Relaxed structures: NbMo3Se6Te2

Biaxial strain was applied to NbMo3Se6Te2 in the (0001) plane. Positive strain is tensile. The atoms and the rest of the lattice relaxed, so that the only stress is the imposed one.

NbMo3Se6Te2 (P3m1), relaxed in rev-vdW-DF2 (VASP):
{"group": "P3m1", "cell": {"a": 3.397, "c": 26.382}, "sites": [["Mo", "1b", "1/3", "2/3", 0.1228], ["Mo", "1c", "2/3", "1/3", 0.3806], ["Mo", "1c", "2/3", "1/3", 0.866], ["Nb", "1b", "1/3", "2/3", 0.624], ["Se", "1b", "1/3", "2/3", 0.3183], ["Se", "1b", "1/3", "2/3", 0.443], ["Se", "1b", "1/3", "2/3", 0.8045], ["Se", "1c", "2/3", "1/3", 0.0611], ["Se", "1c", "2/3", "1/3", 0.5595], ["Se", "1c", "2/3", "1/3", 0.6884], ["Te", "1b", "1/3", "2/3", 0.9374], ["Te", "1c", "2/3", "1/3", 0.1942]]}

NbMo3Se6Te2 (P3m1), -1.6% biaxial strain in the (0001) plane, relaxed in r2SCAN+D3(BJ) (VASP):
{"group": "P3m1", "cell": {"a": 3.344, "c": 26.592}, "sites": [["Mo", "1b", "1/3", "2/3", 0.1228], ["Mo", "1c", "2/3", "1/3", 0.3806], ["Mo", "1c", "2/3", "1/3", 0.8659], ["Nb", "1b", "1/3", "2/3", 0.6242], ["Se", "1b", "1/3", "2/3", 0.3188], ["Se", "1b", "1/3", "2/3", 0.4424], ["Se", "1b", "1/3", "2/3", 0.8049], ["Se", "1c", "2/3", "1/3", 0.0616], ["Se", "1c", "2/3", "1/3", 0.5601], ["Se", "1c", "2/3", "1/3", 0.6881], ["Te", "1b", "1/3", "2/3", 0.9369], ["Te", "1c", "2/3", "1/3", 0.1937]]}

NbMo3Se6Te2 (P3m1), -1.6% biaxial strain in the (0001) plane, relaxed in rev-vdW-DF2 (VASP):
{"group": "P3m1", "cell": {"a": 3.343, "c": 26.596}, "sites": [["Mo", "1b", "1/3", "2/3", 0.1229], ["Mo", "1c", "2/3", "1/3", 0.3805], ["Mo", "1c", "2/3", "1/3", 0.866], ["Nb", "1b", "1/3", "2/3", 0.6242], ["Se", "1b", "1/3", "2/3", 0.318], ["Se", "1b", "1/3", "2/3", 0.4431], ["Se", "1b", "1/3", "2/3", 0.8042], ["Se", "1c", "2/3", "1/3", 0.0609], ["Se", "1c", "2/3", "1/3", 0.5593], ["Se", "1c", "2/3", "1/3", 0.6888], ["Te", "1b", "1/3", "2/3", 0.9377], ["Te", "1c", "2/3", "1/3", 0.1945]]}

NbMo3Se6Te2 (P3m1), -0.8% biaxial strain in the (0001) plane, relaxed in r2SCAN+D3(BJ) (VASP):
{"group": "P3m1", "cell": {"a": 3.371, "c": 26.496}, "sites": [["Mo", "1b", "1/3", "2/3", 0.1228], ["Mo", "1c", "2/3", "1/3", 0.3806], ["Mo", "1c", "2/3", "1/3", 0.866], ["Nb", "1b", "1/3", "2/3", 0.6241], ["Se", "1b", "1/3", "2/3", 0.319], ["Se", "1b", "1/3", "2/3", 0.4424], ["Se", "1b", "1/3", "2/3", 0.8051], ["Se", "1c", "2/3", "1/3", 0.0617], ["Se", "1c", "2/3", "1/3", 0.5602], ["Se", "1c", "2/3", "1/3", 0.6878], ["Te", "1b", "1/3", "2/3", 0.9368], ["Te", "1c", "2/3", "1/3", 0.1935]]}

NbMo3Se6Te2 (P3m1), -0.8% biaxial strain in the (0001) plane, relaxed in rev-vdW-DF2 (VASP):
{"group": "P3m1", "cell": {"a": 3.37, "c": 26.489}, "sites": [["Mo", "1b", "1/3", "2/3", 0.1228], ["Mo", "1c", "2/3", "1/3", 0.3806], ["Mo", "1c", "2/3", "1/3", 0.866], ["Nb", "1b", "1/3", "2/3", 0.6241], ["Se", "1b", "1/3", "2/3", 0.3182], ["Se", "1b", "1/3", "2/3", 0.4431], ["Se", "1b", "1/3", "2/3", 0.8043], ["Se", "1c", "2/3", "1/3", 0.061], ["Se", "1c", "2/3", "1/3", 0.5594], ["Se", "1c", "2/3", "1/3", 0.6886], ["Te", "1b", "1/3", "2/3", 0.9376], ["Te", "1c", "2/3", "1/3", 0.1944]]}

NbMo3Se6Te2 (P3m1), +0.8% biaxial strain in the (0001) plane, relaxed in r2SCAN+D3(BJ) (VASP):
{"group": "P3m1", "cell": {"a": 3.425, "c": 26.304}, "sites": [["Mo", "1b", "1/3", "2/3", 0.1228], ["Mo", "1c", "2/3", "1/3", 0.3806], ["Mo", "1c", "2/3", "1/3", 0.8661], ["Nb", "1b", "1/3", "2/3", 0.624], ["Se", "1b", "1/3", "2/3", 0.3192], ["Se", "1b", "1/3", "2/3", 0.4422], ["Se", "1b", "1/3", "2/3", 0.8055], ["Se", "1c", "2/3", "1/3", 0.0619], ["Se", "1c", "2/3", "1/3", 0.5604], ["Se", "1c", "2/3", "1/3", 0.6875], ["Te", "1b", "1/3", "2/3", 0.9366], ["Te", "1c", "2/3", "1/3", 0.1932]]}

NbMo3Se6Te2 (P3m1), +0.8% biaxial strain in the (0001) plane, relaxed in rev-vdW-DF2 (VASP):
{"group": "P3m1", "cell": {"a": 3.424, "c": 26.278}, "sites": [["Mo", "1b", "1/3", "2/3", 0.1229], ["Mo", "1c", "2/3", "1/3", 0.3806], ["Mo", "1c", "2/3", "1/3", 0.866], ["Nb", "1b", "1/3", "2/3", 0.624], ["Se", "1b", "1/3", "2/3", 0.3184], ["Se", "1b", "1/3", "2/3", 0.443], ["Se", "1b", "1/3", "2/3", 0.8046], ["Se", "1c", "2/3", "1/3", 0.0612], ["Se", "1c", "2/3", "1/3", 0.5596], ["Se", "1c", "2/3", "1/3", 0.6883], ["Te", "1b", "1/3", "2/3", 0.9373], ["Te", "1c", "2/3", "1/3", 0.1941]]}

NbMo3Se6Te2 (P3m1), +1.6% biaxial strain in the (0001) plane, relaxed in r2SCAN+D3(BJ) (VASP):
{"group": "P3m1", "cell": {"a": 3.453, "c": 26.21}, "sites": [["Mo", "1b", "1/3", "2/3", 0.1228], ["Mo", "1c", "2/3", "1/3", 0.3806], ["Mo", "1c", "2/3", "1/3", 0.8661], ["Nb", "1b", "1/3", "2/3", 0.6241], ["Se", "1b", "1/3", "2/3", 0.3192], ["Se", "1b", "1/3", "2/3", 0.4421], ["Se", "1b", "1/3", "2/3", 0.8057], ["Se", "1c", "2/3", "1/3", 0.0621], ["Se", "1c", "2/3", "1/3", 0.5606], ["Se", "1c", "2/3", "1/3", 0.6875], ["Te", "1b", "1/3", "2/3", 0.9364], ["Te", "1c", "2/3", "1/3", 0.193]]}

NbMo3Se6Te2 (P3m1), +1.6% biaxial strain in the (0001) plane, relaxed in rev-vdW-DF2 (VASP):
{"group": "P3m1", "cell": {"a": 3.452, "c": 26.175}, "sites": [["Mo", "1b", "1/3", "2/3", 0.1229], ["Mo", "1c", "2/3", "1/3", 0.3806], ["Mo", "1c", "2/3", "1/3", 0.866], ["Nb", "1b", "1/3", "2/3", 0.6239], ["Se", "1b", "1/3", "2/3", 0.3184], ["Se", "1b", "1/3", "2/3", 0.4428], ["Se", "1b", "1/3", "2/3", 0.8048], ["Se", "1c", "2/3", "1/3", 0.0614], ["Se", "1c", "2/3", "1/3", 0.5597], ["Se", "1c", "2/3", "1/3", 0.6881], ["Te", "1b", "1/3", "2/3", 0.9373], ["Te", "1c", "2/3", "1/3", 0.194]]}

NbMo3Se6Te2 (P3m1), +1.6% biaxial strain in the (0001) plane, other dimensions held, relaxed in r2SCAN+D3(BJ) (VASP):
{"group": "P3m1", "cell": {"a": 3.453, "c": 26.399}, "sites": [["Mo", "1b", "1/3", "2/3", 0.1228], ["Mo", "1c", "2/3", "1/3", 0.3806], ["Mo", "1c", "2/3", "1/3", 0.8661], ["Nb", "1b", "1/3", "2/3", 0.624], ["Se", "1b", "1/3", "2/3", 0.3196], ["Se", "1b", "1/3", "2/3", 0.4417], ["Se", "1b", "1/3", "2/3", 0.8061], ["Se", "1c", "2/3", "1/3", 0.0625], ["Se", "1c", "2/3", "1/3", 0.5609], ["Se", "1c", "2/3", "1/3", 0.6871], ["Te", "1b", "1/3", "2/3", 0.936], ["Te", "1c", "2/3", "1/3", 0.1926]]}

NbMo3Se6Te2 (P3m1), +1.6% biaxial strain in the (0001) plane, other dimensions held, relaxed in rev-vdW-DF2 (VASP):
{"group": "P3m1", "cell": {"a": 3.452, "c": 26.381}, "sites": [["Mo", "1b", "1/3", "2/3", 0.1228], ["Mo", "1c", "2/3", "1/3", 0.3807], ["Mo", "1c", "2/3", "1/3", 0.866], ["Nb", "1b", "1/3", "2/3", 0.624], ["Se", "1b", "1/3", "2/3", 0.3189], ["Se", "1b", "1/3", "2/3", 0.4425], ["Se", "1b", "1/3", "2/3", 0.8052], ["Se", "1c", "2/3", "1/3", 0.0617], ["Se", "1c", "2/3", "1/3", 0.5602], ["Se", "1c", "2/3", "1/3", 0.6878], ["Te", "1b", "1/3", "2/3", 0.9367], ["Te", "1c", "2/3", "1/3", 0.1935]]}
